Relaxed structures: Mo2VReS8

In Mo2VReS8, one S atom in 16 (site 6 of 8) was replaced by N or Sb. All runs used one cell of 24 atoms, in which the atoms and the lattice relaxed.

Mo2VReS8 (Cm), relaxed in r2SCAN+D3(BJ):
{"group": "Cm", "cell": {"a": 24.378, "b": 3.184, "c": 5.49, "beta": 102.97}, "sites": [["Mo", "2a", 0.1251, 0.5, 0.9599], ["Mo", "2a", 0.3749, 0, 0.0474], ["Re", "2a", 0.375, 0.5, 0.5347], ["S", "2a", 0.0616, 0, 0.7233], ["S", "2a", 0.0626, 0.5, 0.2373], ["S", "2a", 0.1873, 0.5, 0.3621], ["S", "2a", 0.1885, 0, 0.8494], ["S", "2a", 0.3093, 0.5, 0.1447], ["S", "2a", 0.3115, 0, 0.6405], ["S", "2a", 0.4386, 0, 0.7679], ["S", "2a", 0.4405, 0.5, 0.2745], ["V", "2a", 0.125, 0, 0.4581]]}

Mo2VReS8 (Cm), relaxed in rVV10:
{"group": "Cm", "cell": {"a": 24.645, "b": 3.229, "c": 5.574, "beta": 103.03}, "sites": [["Mo", "2a", 0.1251, 0.5, 0.9599], ["Mo", "2a", 0.3749, 0, 0.0476], ["Re", "2a", 0.375, 0.5, 0.5343], ["S", "2a", 0.0614, 0, 0.7233], ["S", "2a", 0.0624, 0.5, 0.2369], ["S", "2a", 0.1876, 0.5, 0.3623], ["S", "2a", 0.1888, 0, 0.8498], ["S", "2a", 0.3089, 0.5, 0.1439], ["S", "2a", 0.3111, 0, 0.6405], ["S", "2a", 0.439, 0, 0.7687], ["S", "2a", 0.4409, 0.5, 0.2744], ["V", "2a", 0.125, 0, 0.4583]]}

Mo2VReS8 (Cm), relaxed in r2SCAN+rVV10:
{"group": "Cm", "cell": {"a": 24.52, "b": 3.188, "c": 5.498, "beta": 102.92}, "sites": [["Mo", "2a", 0.1251, 0.5, 0.9524], ["Mo", "2a", 0.3749, 0, 0.04], ["Re", "2a", 0.125, 0, 0.4656], ["S", "2a", 0.0598, 0, 0.7258], ["S", "2a", 0.0618, 0.5, 0.2324], ["S", "2a", 0.1882, 0.5, 0.3592], ["S", "2a", 0.1904, 0, 0.8551], ["S", "2a", 0.3117, 0.5, 0.1507], ["S", "2a", 0.313, 0, 0.6381], ["S", "2a", 0.4371, 0, 0.7625], ["S", "2a", 0.4381, 0.5, 0.2763], ["V", "2a", 0.375, 0.5, 0.542]]}

Mo2VReS8 (started in Cm), relaxed in HSE06+D3(BJ):
24
Lattice="-1.0854 -3.1093 5.2705 1.0862 -3.1092 -5.2703 11.7396 1.5532 -0.3144" pbc="T T T"
S 11.189 -1.556 -4.089
S 5.14 -1.555 -3.469
V 3.523 -3.11 -2.932
Re 9.31 -1.555 -2.679
S 7.631 -3.11 -2.098
S 1.697 -3.11 -1.516
S 10.62 -3.11 -1.474
S 10.62 -0.001 -1.474
S 4.648 -3.11 -0.911
S 4.647 0 -0.912
Mo 2.984 -4.664 -0.296
Mo 2.984 -1.555 -0.296
Mo 8.751 -3.11 0.008
Mo 8.75 -0.001 0.008
S 7.043 -4.665 0.559
S 7.043 -1.556 0.559
S 1.164 -4.665 1.201
S 1.164 -1.555 1.201
S 10.103 -1.556 1.182
S 4.055 -1.555 1.801
V 2.437 -3.11 2.338
Re 8.224 -1.556 2.591
S 6.545 -3.11 3.173
S 0.612 -3.11 3.755

N substituting for S (site 6 of 8) in Mo2VReS8 (Cm), 1 in 16, relaxed in r2SCAN+D3(BJ):
24
Lattice="-1.0989 -3.1378 5.3179 1.0989 -3.1379 -5.3179 12.2989 1.5688 -0.2314" pbc="T T T"
S 11.553 -1.558 -4.066
S 5.3 -1.571 -3.484
V 3.662 -3.139 -2.952
Re 9.698 -1.664 -2.573
N 8.475 -3.138 -1.958
S 1.815 -3.135 -1.511
S 10.995 0 -1.459
S 11.153 -3.138 -1.399
S 4.799 -3.138 -0.899
S 4.795 0.001 -0.896
Mo 3.114 -4.705 -0.277
Mo 3.116 -1.57 -0.275
Mo 9.157 -3.138 -0.053
Mo 9.116 0 0.044
S 7.416 -4.702 0.645
S 7.416 -1.574 0.645
S 1.275 -4.706 1.226
S 1.272 -1.569 1.223
S 10.454 -1.581 1.252
S 4.203 -1.566 1.835
V 2.568 -3.136 2.366
Re 8.599 -1.474 2.745
S 6.915 -3.138 3.239
S 0.719 -3.14 3.806

N substituting for S (site 6 of 8) in Mo2VReS8 (Cm), 1 in 16, relaxed in rVV10:
24
Lattice="-1.1143 -3.1866 5.3987 1.1143 -3.1866 -5.3987 12.4179 1.5932 -0.246" pbc="T T T"
S 11.674 -1.583 -4.137
S 5.364 -1.596 -3.542
V 3.702 -3.188 -2.999
Re 9.789 -1.694 -2.619
N 8.555 -3.187 -1.993
S 1.827 -3.184 -1.536
S 11.107 0 -1.489
S 11.275 -3.187 -1.424
S 4.856 -3.187 -0.916
S 4.851 0.001 -0.913
Mo 3.147 -4.778 -0.286
Mo 3.148 -1.595 -0.284
Mo 9.245 -3.187 -0.061
Mo 9.201 0 0.038
S 7.477 -4.774 0.645
S 7.477 -1.599 0.645
S 1.28 -4.779 1.241
S 1.277 -1.594 1.237
S 10.56 -1.604 1.262
S 4.251 -1.59 1.858
V 2.592 -3.185 2.4
Re 8.675 -1.493 2.78
S 6.968 -3.187 3.28
S 0.716 -3.189 3.862

N substituting for S (site 6 of 8) in Mo2VReS8 (Cm), 1 in 16, relaxed in r2SCAN+rVV10:
24
Lattice="-1.1006 -3.1426 5.3261 1.1006 -3.1426 -5.3262 12.3733 1.5711 -0.2204" pbc="T T T"
S 11.61 -1.56 -4.064
S 5.323 -1.574 -3.487
V 3.682 -3.144 -2.953
Re 9.754 -1.669 -2.569
N 8.531 -3.143 -1.953
S 1.832 -3.14 -1.51
S 11.051 0 -1.454
S 11.212 -3.143 -1.393
S 4.821 -3.143 -0.897
S 4.817 0.001 -0.894
Mo 3.134 -4.712 -0.275
Mo 3.135 -1.573 -0.273
Mo 9.213 -3.143 -0.047
Mo 9.171 -0.001 0.053
S 7.469 -4.709 0.655
S 7.469 -1.577 0.655
S 1.291 -4.713 1.231
S 1.288 -1.572 1.228
S 10.51 -1.583 1.262
S 4.224 -1.568 1.84
V 2.586 -3.141 2.373
Re 8.653 -1.475 2.758
S 6.969 -3.143 3.252
S 0.735 -3.144 3.816

N substituting for S (site 6 of 8) in Mo2VReS8 (Cm), 1 in 16, relaxed in HSE06+D3(BJ):
24
Lattice="-1.075 -3.0695 5.2144 1.0751 -3.0695 -5.2144 11.8347 1.5344 -0.2676" pbc="T T T"
S 11.201 -1.524 -4.012
S 5.159 -1.538 -3.42
V 3.529 -3.072 -2.905
Re 9.344 -1.605 -2.559
N 8.109 -3.07 -1.953
S 1.696 -3.066 -1.504
S 10.788 -3.071 -1.395
S 10.662 -0.001 -1.438
S 4.675 -3.069 -0.897
S 4.667 0.001 -0.893
Mo 2.995 -4.601 -0.286
Mo 2.996 -1.537 -0.282
Mo 8.808 -3.07 -0.066
Mo 8.777 -0.001 0.013
S 7.071 -4.604 0.594
S 7.071 -1.537 0.593
S 1.168 -4.603 1.189
S 1.163 -1.535 1.185
S 10.126 -1.547 1.203
S 4.087 -1.53 1.796
V 2.459 -3.066 2.309
Re 8.268 -1.466 2.655
S 6.57 -3.07 3.15
S 0.625 -3.072 3.71

Sb substituting for S (site 6 of 8) in Mo2VReS8 (Cm), 1 in 16, relaxed in r2SCAN+D3(BJ):
24
Lattice="-1.1221 -3.1647 5.3797 1.1219 -3.1647 -5.3797 12.4483 1.5827 -0.2559" pbc="T T T"
S 11.814 -1.599 -4.134
S 5.321 -1.579 -3.527
V 3.698 -3.164 -2.974
Re 9.938 -1.56 -2.672
Sb 7.733 -3.164 -2.194
S 1.853 -3.165 -1.518
S 11.194 -3.164 -1.478
S 11.237 0 -1.434
S 4.806 -3.165 -0.903
S 4.82 0 -0.902
Mo 3.139 -4.752 -0.278
Mo 3.14 -1.577 -0.278
Mo 9.337 0 0.041
Mo 9.361 -3.165 0.051
S 7.634 -4.74 0.634
S 7.634 -1.589 0.634
S 1.301 -4.747 1.246
S 1.304 -1.582 1.248
S 10.692 -1.565 1.246
S 4.2 -1.586 1.853
V 2.571 -3.165 2.412
Re 8.816 -1.604 2.707
S 7.108 -3.164 3.288
S 0.725 -3.164 3.863

Sb substituting for S (site 6 of 8) in Mo2VReS8 (Cm), 1 in 16, relaxed in rVV10:
24
Lattice="-1.1414 -3.2135 5.4612 1.1409 -3.2134 -5.4612 12.6151 1.6075 -0.2693" pbc="T T T"
S 11.99 -1.624 -4.203
S 5.386 -1.6 -3.586
V 3.74 -3.213 -3.022
Re 10.084 -1.586 -2.72
Sb 7.833 -3.213 -2.233
S 1.867 -3.213 -1.545
S 11.36 -3.213 -1.502
S 11.403 0 -1.46
S 4.863 -3.214 -0.916
S 4.878 0.001 -0.918
Mo 3.17 -4.826 -0.287
Mo 3.172 -1.601 -0.287
Mo 9.498 -3.213 0.049
Mo 9.472 0.001 0.036
S 7.744 -4.813 0.634
S 7.744 -1.613 0.634
S 1.305 -4.821 1.261
S 1.31 -1.605 1.262
S 10.849 -1.588 1.258
S 4.246 -1.613 1.876
V 2.593 -3.213 2.446
Re 8.943 -1.627 2.742
S 7.208 -3.213 3.332
S 0.718 -3.213 3.918

Sb substituting for S (site 6 of 8) in Mo2VReS8 (Cm), 1 in 16, relaxed in r2SCAN+rVV10:
24
Lattice="-1.1244 -3.17 5.3879 1.124 -3.1699 -5.388 12.5213 1.5856 -0.2462" pbc="T T T"
S 11.871 -1.602 -4.131
S 5.344 -1.581 -3.531
V 3.719 -3.169 -2.976
Re 9.992 -1.563 -2.669
Sb 7.786 -3.169 -2.188
S 1.87 -3.17 -1.519
S 11.249 -3.169 -1.472
S 11.293 0 -1.43
S 4.828 -3.17 -0.902
S 4.841 0 -0.901
Mo 3.157 -4.76 -0.277
Mo 3.158 -1.58 -0.277
Mo 9.391 0.001 0.049
Mo 9.415 -3.17 0.061
S 7.686 -4.748 0.643
S 7.686 -1.591 0.643
S 1.317 -4.755 1.25
S 1.32 -1.584 1.251
S 10.747 -1.568 1.257
S 4.221 -1.589 1.857
V 2.589 -3.17 2.417
Re 8.868 -1.606 2.719
S 7.161 -3.169 3.3
S 0.74 -3.17 3.871

Sb substituting for S (site 6 of 8) in Mo2VReS8 (Cm), 1 in 16, relaxed in HSE06+D3(BJ):
24
Lattice="-1.1007 -3.1011 5.2719 1.1004 -3.101 -5.2719 12.063 1.5511 -0.2816" pbc="T T T"
S 11.506 -1.568 -4.072
S 5.201 -1.546 -3.456
V 3.589 -3.1 -2.919
Re 9.64 -1.531 -2.638
Sb 7.437 -3.101 -2.178
S 1.757 -3.101 -1.506
S 10.913 -3.101 -1.457
S 10.945 0 -1.416
S 4.703 -3.101 -0.891
S 4.72 0 -0.89
Mo 3.044 -4.658 -0.282
Mo 3.045 -1.544 -0.282
Mo 9.072 -3.101 0.023
Mo 9.047 0 0.012
S 7.344 -4.643 0.59
S 7.344 -1.558 0.59
S 1.216 -4.651 1.212
S 1.22 -1.55 1.214
S 10.406 -1.532 1.199
S 4.101 -1.555 1.817
V 2.485 -3.101 2.36
Re 8.539 -1.57 2.635
S 6.827 -3.101 3.189
S 0.65 -3.101 3.768
